Relaxed structures: Sn2SiGe3

In Sn2SiGe3, every Sn atom was replaced by Pt or Pb. Each began in the structure of Sn2SiGe3, and the atoms and the lattice relaxed within its symmetry.

Sn2SiGe3 (P3m1), relaxed in LDA (GPAW):
{"group": "P3m1", "cell": {"a": 4.151, "c": 10.204}, "sites": [["Ge", "1a", 0, 0, 0.0133], ["Ge", "1a", 0, 0, 0.2527], ["Ge", "1c", "2/3", "1/3", 0.6665], ["Si", "1b", "1/3", "2/3", 0.3216], ["Sn", "1b", "1/3", "2/3", 0.5741], ["Sn", "1c", "2/3", "1/3", 0.9217]]}

Sn2SiGe3 (P3m1), relaxed in r2SCAN+rVV10 (our DFT code):
{"group": "P3m1", "cell": {"a": 4.183, "c": 10.282}, "sites": [["Ge", "1a", 0, 0, 0.0137], ["Ge", "1a", 0, 0, 0.2524], ["Ge", "1c", "2/3", "1/3", 0.6666], ["Si", "1b", "1/3", "2/3", 0.3213], ["Sn", "1b", "1/3", "2/3", 0.5741], ["Sn", "1c", "2/3", "1/3", 0.922]]}

Sn2SiGe3 (P3m1), relaxed in HSE03 (our DFT code):
{"group": "P3m1", "cell": {"a": 4.207, "c": 10.33}, "sites": [["Ge", "1a", 0, 0, 0.0134], ["Ge", "1a", 0, 0, 0.2525], ["Ge", "1c", "2/3", "1/3", 0.6663], ["Si", "1b", "1/3", "2/3", 0.3217], ["Sn", "1b", "1/3", "2/3", 0.5741], ["Sn", "1c", "2/3", "1/3", 0.9219]]}

Pt2SiGe3 (P3m1), unstable to distortion according to a learned potential, relaxed in PBEsol (our DFT code):
{"group": "P3m1", "cell": {"a": 3.874, "c": 9.81}, "sites": [["Ge", "1a", 0, 0, 0.004], ["Ge", "1a", 0, 0, 0.2586], ["Ge", "1c", "2/3", "1/3", 0.6636], ["Pt", "1b", "1/3", "2/3", 0.5756], ["Pt", "1c", "2/3", "1/3", 0.9102], ["Si", "1b", "1/3", "2/3", 0.338]]}

Pt2SiGe3 (P3m1), unstable to distortion according to a learned potential, relaxed in LDA (GPAW):
{"group": "P3m1", "cell": {"a": 3.851, "c": 9.713}, "sites": [["Ge", "1a", 0, 0, 0.0029], ["Ge", "1a", 0, 0, 0.258], ["Ge", "1c", "2/3", "1/3", 0.6633], ["Pt", "1b", "1/3", "2/3", 0.5771], ["Pt", "1c", "2/3", "1/3", 0.9102], ["Si", "1b", "1/3", "2/3", 0.3385]]}

Pt2SiGe3 (P3m1), unstable to distortion according to a learned potential, relaxed in r2SCAN+rVV10 (our DFT code):
{"group": "P3m1", "cell": {"a": 3.859, "c": 9.85}, "sites": [["Ge", "1a", 0, 0, 0.0058], ["Ge", "1a", 0, 0, 0.2581], ["Ge", "1c", "2/3", "1/3", 0.664], ["Pt", "1b", "1/3", "2/3", 0.5747], ["Pt", "1c", "2/3", "1/3", 0.9101], ["Si", "1b", "1/3", "2/3", 0.3373]]}

Pt2SiGe3 (P3m1), unstable to distortion according to a learned potential, relaxed in MS0 (VASP):
{"group": "P3m1", "cell": {"a": 3.847, "c": 9.832}, "sites": [["Ge", "1a", 0, 0, 0.006], ["Ge", "1a", 0, 0, 0.2601], ["Ge", "1c", "2/3", "1/3", 0.6642], ["Pt", "1b", "1/3", "2/3", 0.5743], ["Pt", "1c", "2/3", "1/3", 0.9095], ["Si", "1b", "1/3", "2/3", 0.3359]]}

Pt2SiGe3 (P3m1), unstable to distortion according to a learned potential, relaxed in HSE06 (our DFT code):
{"group": "P3m1", "cell": {"a": 3.841, "c": 10.04}, "sites": [["Ge", "1a", 0, 0, 0.0089], ["Ge", "1a", 0, 0, 0.2579], ["Ge", "1c", "2/3", "1/3", 0.6651], ["Pt", "1b", "1/3", "2/3", 0.5714], ["Pt", "1c", "2/3", "1/3", 0.9089], ["Si", "1b", "1/3", "2/3", 0.3378]]}

Pt2SiGe3 (P3m1), unstable to distortion according to a learned potential, relaxed in HSE03 (our DFT code):
{"group": "P3m1", "cell": {"a": 3.85, "c": 10.032}, "sites": [["Ge", "1a", 0, 0, 0.0082], ["Ge", "1a", 0, 0, 0.2581], ["Ge", "1c", "2/3", "1/3", 0.6651], ["Pt", "1b", "1/3", "2/3", 0.5717], ["Pt", "1c", "2/3", "1/3", 0.909], ["Si", "1b", "1/3", "2/3", 0.3379]]}

Pt2SiGe3 (P3m1), unstable to distortion according to a learned potential, relaxed in optB88-vdW (CP2K):
{"group": "P3m1", "cell": {"a": 3.941, "c": 9.999}, "sites": [["Ge", "1a", 0, 0, 0.0036], ["Ge", "1a", 0, 0, 0.26], ["Ge", "1c", "2/3", "1/3", 0.6638], ["Pt", "1b", "1/3", "2/3", 0.5742], ["Pt", "1c", "2/3", "1/3", 0.9105], ["Si", "1b", "1/3", "2/3", 0.3378]]}

Pb2SiGe3 (P3m1), relaxed in r2SCAN (our DFT code):
{"group": "P3m1", "cell": {"a": 4.28, "c": 10.639}, "sites": [["Ge", "1a", 0, 0, 0.02], ["Ge", "1a", 0, 0, 0.2517], ["Ge", "1c", "2/3", "1/3", 0.6677], ["Pb", "1b", "1/3", "2/3", 0.5704], ["Pb", "1c", "2/3", "1/3", 0.923], ["Si", "1b", "1/3", "2/3", 0.3172]]}

Pb2SiGe3 (P3m1), relaxed in PBEsol (our DFT code):
{"group": "P3m1", "cell": {"a": 4.262, "c": 10.649}, "sites": [["Ge", "1a", 0, 0, 0.0209], ["Ge", "1a", 0, 0, 0.2525], ["Ge", "1c", "2/3", "1/3", 0.668], ["Pb", "1b", "1/3", "2/3", 0.5691], ["Pb", "1c", "2/3", "1/3", 0.9224], ["Si", "1b", "1/3", "2/3", 0.317]]}

Pb2SiGe3 (P3m1), relaxed in LDA (GPAW):
{"group": "P3m1", "cell": {"a": 4.221, "c": 10.511}, "sites": [["Ge", "1a", 0, 0, 0.0197], ["Ge", "1a", 0, 0, 0.2525], ["Ge", "1c", "2/3", "1/3", 0.6679], ["Pb", "1b", "1/3", "2/3", 0.57], ["Pb", "1c", "2/3", "1/3", 0.9224], ["Si", "1b", "1/3", "2/3", 0.3175]]}

Pb2SiGe3 (P3m1), relaxed in r2SCAN+rVV10 (our DFT code):
{"group": "P3m1", "cell": {"a": 4.258, "c": 10.6}, "sites": [["Ge", "1a", 0, 0, 0.0201], ["Ge", "1a", 0, 0, 0.2519], ["Ge", "1c", "2/3", "1/3", 0.6679], ["Pb", "1b", "1/3", "2/3", 0.5702], ["Pb", "1c", "2/3", "1/3", 0.9228], ["Si", "1b", "1/3", "2/3", 0.3172]]}

Pb2SiGe3 (P3m1), relaxed in MS0 (VASP):
{"group": "P3m1", "cell": {"a": 4.275, "c": 10.583}, "sites": [["Ge", "1a", 0, 0, 0.0182], ["Ge", "1a", 0, 0, 0.2517], ["Ge", "1c", "2/3", "1/3", 0.6675], ["Pb", "1b", "1/3", "2/3", 0.572], ["Pb", "1c", "2/3", "1/3", 0.9229], ["Si", "1b", "1/3", "2/3", 0.3177]]}

Pb2SiGe3 (P3m1), relaxed in HSE06 (our DFT code):
{"group": "P3m1", "cell": {"a": 4.281, "c": 10.59}, "sites": [["Ge", "1a", 0, 0, 0.0188], ["Ge", "1a", 0, 0, 0.2523], ["Ge", "1c", "2/3", "1/3", 0.6672], ["Pb", "1b", "1/3", "2/3", 0.5709], ["Pb", "1c", "2/3", "1/3", 0.9232], ["Si", "1b", "1/3", "2/3", 0.3176]]}

Pb2SiGe3 (P3m1), relaxed in HSE03 (our DFT code):
{"group": "P3m1", "cell": {"a": 4.287, "c": 10.634}, "sites": [["Ge", "1a", 0, 0, 0.0194], ["Ge", "1a", 0, 0, 0.2524], ["Ge", "1c", "2/3", "1/3", 0.6674], ["Pb", "1b", "1/3", "2/3", 0.5704], ["Pb", "1c", "2/3", "1/3", 0.923], ["Si", "1b", "1/3", "2/3", 0.3175]]}

Pb2SiGe3 (P3m1), relaxed in optB88-vdW (CP2K):
{"group": "P3m1", "cell": {"a": 4.357, "c": 10.835}, "sites": [["Ge", "1a", 0, 0, 0.0196], ["Ge", "1a", 0, 0, 0.2525], ["Ge", "1c", "2/3", "1/3", 0.6669], ["Pb", "1b", "1/3", "2/3", 0.57], ["Pb", "1c", "2/3", "1/3", 0.923], ["Si", "1b", "1/3", "2/3", 0.318]]}

Pt2SiGe3 (P3m1), held on the lattice of Sn2SiGe3, relaxed in r2SCAN (our DFT code) (doubtful: a control may not isolate what it is meant to, or may not be quite as described):
{"group": "P3m1", "cell": {"a": 4.199, "c": 10.317}, "sites": [["Ge", "1a", 0, 0, 0.284], ["Ge", "1a", 0, 0, 0.9646], ["Ge", "1c", "2/3", "1/3", 0.6566], ["Pt", "1b", "1/3", "2/3", 0.5898], ["Pt", "1c", "2/3", "1/3", 0.8943], ["Si", "1b", "1/3", "2/3", 0.3606]]}

Pt2SiGe3 (P3m1), held on the lattice of Sn2SiGe3, relaxed in PBEsol (our DFT code) (doubtful: a control may not isolate what it is meant to, or may not be quite as described):
{"group": "P3m1", "cell": {"a": 4.189, "c": 10.304}, "sites": [["Ge", "1a", 0, 0, 0.2977], ["Ge", "1a", 0, 0, 0.9464], ["Ge", "1c", "2/3", "1/3", 0.6519], ["Pt", "1b", "1/3", "2/3", 0.5965], ["Pt", "1c", "2/3", "1/3", 0.8872], ["Si", "1b", "1/3", "2/3", 0.3703]]}

Pt2SiGe3 (P3m1), held on the lattice of Sn2SiGe3, relaxed in LDA (GPAW) (doubtful: a control may not isolate what it is meant to, or may not be quite as described):
{"group": "P3m1", "cell": {"a": 4.151, "c": 10.204}, "sites": [["Ge", "1a", 0, 0, 0.2836], ["Ge", "1a", 0, 0, 0.9634], ["Ge", "1c", "2/3", "1/3", 0.656], ["Pt", "1b", "1/3", "2/3", 0.5915], ["Pt", "1c", "2/3", "1/3", 0.8941], ["Si", "1b", "1/3", "2/3", 0.3615]]}

Pt2SiGe3 (P3m1), held on the lattice of Sn2SiGe3, relaxed in r2SCAN+rVV10 (our DFT code) (doubtful: a control may not isolate what it is meant to, or may not be quite as described):
{"group": "P3m1", "cell": {"a": 4.183, "c": 10.282}, "sites": [["Ge", "1a", 0, 0, 0.2765], ["Ge", "1a", 0, 0, 0.9737], ["Ge", "1c", "2/3", "1/3", 0.6584], ["Pt", "1b", "1/3", "2/3", 0.5874], ["Pt", "1c", "2/3", "1/3", 0.8984], ["Si", "1b", "1/3", "2/3", 0.3556]]}

Pt2SiGe3 (P3m1), held on the lattice of Sn2SiGe3, relaxed in HSE06 (our DFT code) (doubtful: a control may not isolate what it is meant to, or may not be quite as described):
{"group": "P3m1", "cell": {"a": 4.199, "c": 10.316}, "sites": [["Ge", "1a", 0, 0, 0.3089], ["Ge", "1a", 0, 0, 0.9306], ["Ge", "1c", "2/3", "1/3", 0.6484], ["Pt", "1b", "1/3", "2/3", 0.6021], ["Pt", "1c", "2/3", "1/3", 0.8819], ["Si", "1b", "1/3", "2/3", 0.378]]}

Pt2SiGe3 (P3m1), held on the lattice of Sn2SiGe3, relaxed in HSE03 (our DFT code) (doubtful: a control may not isolate what it is meant to, or may not be quite as described):
{"group": "P3m1", "cell": {"a": 4.207, "c": 10.331}, "sites": [["Ge", "1a", 0, 0, 0.3094], ["Ge", "1a", 0, 0, 0.9292], ["Ge", "1c", "2/3", "1/3", 0.6487], ["Pt", "1b", "1/3", "2/3", 0.6021], ["Pt", "1c", "2/3", "1/3", 0.8822], ["Si", "1b", "1/3", "2/3", 0.3784]]}

Pt2SiGe3 (P3m1), held on the lattice of Sn2SiGe3, relaxed in optB88-vdW (CP2K) (doubtful: a control may not isolate what it is meant to, or may not be quite as described):
{"group": "P3m1", "cell": {"a": 4.28, "c": 10.515}, "sites": [["Ge", "1a", 0, 0, 0.2923], ["Ge", "1a", 0, 0, 0.9534], ["Ge", "1c", "2/3", "1/3", 0.6536], ["Pt", "1b", "1/3", "2/3", 0.5932], ["Pt", "1c", "2/3", "1/3", 0.8897], ["Si", "1b", "1/3", "2/3", 0.3679]]}
